Relaxed structures: Si4GeC3

In Si4GeC3, one Ge atom in 4 was replaced by B or N. All runs used one cell of 32 atoms, in which the atoms and the lattice relaxed.

B substituting for Ge in Si4GeC3 (P-43m), 1 in 4, relaxed in PBEsol (Quantum ESPRESSO):
{"group": "I-43m", "cell": {"a": 9.189}, "sites": [["B", "2a", 0, 0, 0], ["C", "24g", 0.0001, 0.2465, 0.2465], ["Ge", "6b", 0, 0, 0.5], ["Si", "8c", 0.1205, 0.1205, 0.8795], ["Si", "24g", 0.1368, 0.3603, 0.6397]]}

N substituting for Ge in Si4GeC3 (P-43m), 1 in 4, relaxed in PBEsol (Quantum ESPRESSO):
{"group": "I-43m", "cell": {"a": 9.126}, "sites": [["C", "24g", 0.0006, 0.2429, 0.2429], ["Ge", "6b", 0, 0, 0.5], ["N", "2a", 0, 0, 0], ["Si", "8c", 0.1217, 0.1217, 0.8783], ["Si", "24g", 0.1376, 0.3594, 0.6406]]}
